Relaxed structures: Sc4GaN3

The amount of W in Sc4GaN3 was varied, by putting it in place of one Sc atom (3-fold site) in cells of 64 and 16 atoms. In each cell the atoms and the lattice relaxed.

Sc4GaN3 (P63/mmc), relaxed in r2SCAN+SOC (our DFT code):
{"group": "P6_3/mmc", "cell": {"a": 3.2, "c": 24.408}, "sites": [["Ga", "2c", "1/3", "2/3", 0.25], ["N", "2a", 0, 0, 0], ["N", "4f", "1/3", "2/3", 0.6082], ["Sc", "4e", 0, 0, 0.1556], ["Sc", "4f", "1/3", "2/3", 0.0518]]}

Sc4GaN3 (P63/mmc), relaxed in HISS+SOC (our DFT code):
{"group": "P6_3/mmc", "cell": {"a": 3.189, "c": 24.326}, "sites": [["Ga", "2c", "1/3", "2/3", 0.25], ["N", "2a", 0, 0, 0], ["N", "4f", "1/3", "2/3", 0.608], ["Sc", "4e", 0, 0, 0.1557], ["Sc", "4f", "1/3", "2/3", 0.0518]]}

W substituting for Sc (3-fold site) in Sc4GaN3 (P63/mmc), 3.12% W, relaxed in r2SCAN (our DFT code):
{"group": "P3m1", "cell": {"a": 6.392, "c": 24.243}, "sites": [["Ga", "1b", "1/3", "2/3", 0.7503], ["Ga", "1c", "2/3", "1/3", 0.2501], ["Ga", "3d", 0.1473, 0.2947, 0.2464], ["Ga", "3d", 0.3352, 0.1676, 0.7503], ["N", "1a", 0, 0, 0.0011], ["N", "1a", 0, 0, 0.4984], ["N", "1b", "1/3", "2/3", 0.1098], ["N", "1b", "1/3", "2/3", 0.3878], ["N", "1c", "2/3", "1/3", 0.6074], ["N", "1c", "2/3", "1/3", 0.8929], ["N", "3d", 0.0002, 0.5001, 0.0008], ["N", "3d", 0.0006, 0.5003, 0.4984], ["N", "3d", 0.1664, 0.3328, 0.8925], ["N", "3d", 0.1666, 0.3332, 0.6075], ["N", "3d", 0.3296, 0.1648, 0.1095], ["N", "3d", 0.3349, 0.1675, 0.3898], ["Sc", "1a", 0, 0, 0.3448], ["Sc", "1a", 0, 0, 0.6553], ["Sc", "1a", 0, 0, 0.8455], ["Sc", "1b", "1/3", "2/3", 0.5507], ["Sc", "1b", "1/3", "2/3", 0.9512], ["Sc", "1c", "2/3", "1/3", 0.056], ["Sc", "1c", "2/3", "1/3", 0.446], ["Sc", "3d", 0.0003, 0.5002, 0.8457], ["Sc", "3d", 0.0018, 0.5009, 0.1586], ["Sc", "3d", 0.1658, 0.3316, 0.0555], ["Sc", "3d", 0.1671, 0.3342, 0.4465], ["Sc", "3d", 0.3334, 0.1667, 0.5506], ["Sc", "3d", 0.3343, 0.1672, 0.951], ["Sc", "3d", 0.5, 0.0001, 0.6552], ["Sc", "3d", 0.5004, 0.0008, 0.3409], ["W", "1a", 0, 0, 0.1549]]}

W substituting for Sc (3-fold site) in Sc4GaN3 (P63/mmc), 3.12% W, relaxed in PBEsol (our DFT code):
{"group": "P3m1", "cell": {"a": 6.342, "c": 24.12}, "sites": [["Ga", "1b", "1/3", "2/3", 0.7503], ["Ga", "1c", "2/3", "1/3", 0.2502], ["Ga", "3d", 0.1484, 0.2968, 0.2464], ["Ga", "3d", 0.3345, 0.1673, 0.7503], ["N", "1a", 0, 0, 0.0013], ["N", "1a", 0, 0, 0.4984], ["N", "1b", "1/3", "2/3", 0.1098], ["N", "1b", "1/3", "2/3", 0.3879], ["N", "1c", "2/3", "1/3", 0.6073], ["N", "1c", "2/3", "1/3", 0.8931], ["N", "3d", 0.0001, 0.5, 0.001], ["N", "3d", 0.0005, 0.5003, 0.4984], ["N", "3d", 0.1664, 0.3329, 0.8927], ["N", "3d", 0.1666, 0.3333, 0.6074], ["N", "3d", 0.3286, 0.1643, 0.1099], ["N", "3d", 0.3349, 0.1674, 0.3898], ["Sc", "1a", 0, 0, 0.345], ["Sc", "1a", 0, 0, 0.6547], ["Sc", "1a", 0, 0, 0.846], ["Sc", "1b", "1/3", "2/3", 0.5506], ["Sc", "1b", "1/3", "2/3", 0.9512], ["Sc", "1c", "2/3", "1/3", 0.0556], ["Sc", "1c", "2/3", "1/3", 0.4463], ["Sc", "3d", 0.0003, 0.5002, 0.8461], ["Sc", "3d", 0.0018, 0.5009, 0.1582], ["Sc", "3d", 0.1661, 0.3322, 0.0549], ["Sc", "3d", 0.1671, 0.3341, 0.4467], ["Sc", "3d", 0.3334, 0.1667, 0.5505], ["Sc", "3d", 0.3343, 0.1672, 0.951], ["Sc", "3d", 0.5, 0.0001, 0.6547], ["Sc", "3d", 0.5004, 0.0008, 0.3416], ["W", "1a", 0, 0, 0.1538]]}

W substituting for Sc (3-fold site) in Sc4GaN3 (P63/mmc), 3.12% W, relaxed in r2SCAN+SOC (our DFT code):
{"group": "P3m1", "cell": {"a": 6.391, "c": 24.239}, "sites": [["Ga", "1b", "1/3", "2/3", 0.7503], ["Ga", "1c", "2/3", "1/3", 0.2501], ["Ga", "3d", 0.1473, 0.2946, 0.2464], ["Ga", "3d", 0.3354, 0.1677, 0.7503], ["N", "1a", 0, 0, 0.0011], ["N", "1a", 0, 0, 0.4984], ["N", "1b", "1/3", "2/3", 0.1098], ["N", "1b", "1/3", "2/3", 0.3878], ["N", "1c", "2/3", "1/3", 0.6074], ["N", "1c", "2/3", "1/3", 0.8929], ["N", "3d", 0.0002, 0.5001, 0.0008], ["N", "3d", 0.0006, 0.5003, 0.4985], ["N", "3d", 0.1664, 0.3328, 0.8925], ["N", "3d", 0.1666, 0.3332, 0.6075], ["N", "3d", 0.3295, 0.1647, 0.1095], ["N", "3d", 0.335, 0.1675, 0.3898], ["Sc", "1a", 0, 0, 0.3448], ["Sc", "1a", 0, 0, 0.6553], ["Sc", "1a", 0, 0, 0.8454], ["Sc", "1b", "1/3", "2/3", 0.5508], ["Sc", "1b", "1/3", "2/3", 0.9512], ["Sc", "1c", "2/3", "1/3", 0.0559], ["Sc", "1c", "2/3", "1/3", 0.446], ["Sc", "3d", 0.0003, 0.5002, 0.8456], ["Sc", "3d", 0.0017, 0.5009, 0.1586], ["Sc", "3d", 0.1658, 0.3316, 0.0555], ["Sc", "3d", 0.1671, 0.3342, 0.4465], ["Sc", "3d", 0.3333, 0.1667, 0.5507], ["Sc", "3d", 0.3343, 0.1671, 0.9509], ["Sc", "3d", 0.5, 0.0001, 0.6552], ["Sc", "3d", 0.5004, 0.0008, 0.3409], ["W", "1a", 0, 0, 0.1549]]}

W substituting for Sc (3-fold site) in Sc4GaN3 (P63/mmc), 3.12% W, relaxed in HSE06 (our DFT code):
{"group": "P3m1", "cell": {"a": 6.377, "c": 24.268}, "sites": [["Ga", "1b", "1/3", "2/3", 0.7503], ["Ga", "1c", "2/3", "1/3", 0.2499], ["Ga", "3d", 0.1506, 0.3012, 0.2461], ["Ga", "3d", 0.3345, 0.1673, 0.7503], ["N", "1a", 0, 0, 0.0009], ["N", "1a", 0, 0, 0.4985], ["N", "1b", "1/3", "2/3", 0.109], ["N", "1b", "1/3", "2/3", 0.3885], ["N", "1c", "2/3", "1/3", 0.6072], ["N", "1c", "2/3", "1/3", 0.8929], ["N", "3d", 0.0002, 0.5001, 0.0002], ["N", "3d", 0.0005, 0.5003, 0.4986], ["N", "3d", 0.1664, 0.3327, 0.8925], ["N", "3d", 0.1666, 0.3333, 0.6073], ["N", "3d", 0.3318, 0.1659, 0.1087], ["N", "3d", 0.3345, 0.1673, 0.3902], ["Sc", "1a", 0, 0, 0.3446], ["Sc", "1a", 0, 0, 0.6548], ["Sc", "1a", 0, 0, 0.846], ["Sc", "1b", "1/3", "2/3", 0.5506], ["Sc", "1b", "1/3", "2/3", 0.9519], ["Sc", "1c", "2/3", "1/3", 0.056], ["Sc", "1c", "2/3", "1/3", 0.4463], ["Sc", "3d", 0.0004, 0.5002, 0.8462], ["Sc", "3d", 0.0012, 0.5006, 0.1576], ["Sc", "3d", 0.165, 0.33, 0.0561], ["Sc", "3d", 0.167, 0.3339, 0.4467], ["Sc", "3d", 0.3334, 0.1667, 0.5505], ["Sc", "3d", 0.3344, 0.1672, 0.9514], ["Sc", "3d", 0.5, 0.0001, 0.6548], ["Sc", "3d", 0.5002, 0.0003, 0.3417], ["W", "1a", 0, 0, 0.1555]]}

W substituting for Sc (3-fold site) in Sc4GaN3 (P63/mmc), 12.5% W, relaxed in r2SCAN (our DFT code):
16
Lattice="3.1627 0 0 -1.5813 2.739 0 0 0 24.1837" pbc="T T T"
N 0 0 0.084
Sc 0 1.826 1.407
N 1.581 0.913 2.685
W 0 0 3.852
Ga 0 1.826 5.912
Sc 0 0 8.214
N 1.581 0.913 9.37
Sc 0 1.826 10.756
N 0 0 12.026
Sc 1.581 0.913 13.293
N 0 1.826 14.68
Sc 0 0 15.839
Ga 1.581 0.913 18.153
Sc 0 0 20.456
N 0 1.826 21.634
Sc 1.581 0.913 23.017

W substituting for Sc (3-fold site) in Sc4GaN3 (P63/mmc), 12.5% W, relaxed in PBEsol (our DFT code):
16
Lattice="3.1377 0 0 -1.5688 2.7173 0 0 0 24.085" pbc="T T T"
N 0 0 0.087
Sc 0 1.812 1.388
N 1.569 0.906 2.673
W 0 0 3.823
Ga 0 1.812 5.897
Sc 0 0 8.196
N 1.569 0.906 9.336
Sc 0 1.812 10.718
N 0 0 11.978
Sc 1.569 0.906 13.234
N 0 1.812 14.617
Sc 0 0 15.761
Ga 1.569 0.906 18.078
Sc 0 0 20.382
N 0 1.812 21.548
Sc 1.569 0.906 22.92

W substituting for Sc (3-fold site) in Sc4GaN3 (P63/mmc), 12.5% W, relaxed in LDA (VASP):
16
Lattice="3.1162 0 0 -1.5581 2.6987 0 0 0 23.8823" pbc="T T T"
N 0 0 0.084
Sc 0 1.799 1.376
N 1.558 0.9 2.654
W 0 0 3.799
Ga 0 1.799 5.853
Sc 0 0 8.122
N 1.558 0.9 9.254
Sc 0 1.799 10.628
N 0 0 11.879
Sc 1.558 0.9 13.127
N 0 1.799 14.5
Sc 0 0 15.638
Ga 1.558 0.9 17.926
Sc 0 0 20.198
N 0 1.799 21.359
Sc 1.558 0.9 22.721

W substituting for Sc (3-fold site) in Sc4GaN3 (P63/mmc), 12.5% W, relaxed in r2SCAN+SOC (our DFT code):
16
Lattice="3.1623 0 0 -1.5812 2.7386 0 0 0 24.184" pbc="T T T"
N 0 0 0.086
Sc 0 1.826 1.404
N 1.581 0.913 2.686
W 0 0 3.852
Ga 0 1.826 5.914
Sc 0 0 8.214
N 1.581 0.913 9.37
Sc 0 1.826 10.756
N 0 0 12.027
Sc 1.581 0.913 13.293
N 0 1.826 14.68
Sc 0 0 15.839
Ga 1.581 0.913 18.153
Sc 0 0 20.455
N 0 1.826 21.634
Sc 1.581 0.913 23.015

W substituting for Sc (3-fold site) in Sc4GaN3 (P63/mmc), 12.5% W, relaxed in HISS+SOC (our DFT code):
16
Lattice="3.1501 0 0 -1.575 2.728 0 0 0 24.0905" pbc="T T T"
N 0 0 0.063
Sc 0 1.819 1.421
N 1.575 0.909 2.648
W 0 0 3.821
Ga 0 1.819 5.88
Sc 0 0 8.18
N 1.575 0.909 9.348
Sc 0 1.819 10.718
N 0 0 11.988
Sc 1.575 0.909 13.25
N 0 1.819 14.626
Sc 0 0 15.79
Ga 1.575 0.909 18.086
Sc 0 0 20.373
N 0 1.819 21.546
Sc 1.575 0.909 22.94

W substituting for Sc (3-fold site) in Sc4GaN3 (P63/mmc), 12.5% W, relaxed in HSE06 (our DFT code):
16
Lattice="3.1584 0 0 -1.5792 2.7352 0 0 0 24.1501" pbc="T T T"
N 0 0 0.069
Sc 0 1.823 1.427
N 1.579 0.912 2.665
W 0 0 3.822
Ga 0 1.823 5.887
Sc 0 0 8.208
N 1.579 0.912 9.363
Sc 0 1.823 10.744
N 0 0 12.013
Sc 1.579 0.912 13.274
N 0 1.823 14.659
Sc 0 0 15.814
Ga 1.579 0.912 18.132
Sc 0 0 20.437
N 0 1.823 21.605
Sc 1.579 0.912 23.008
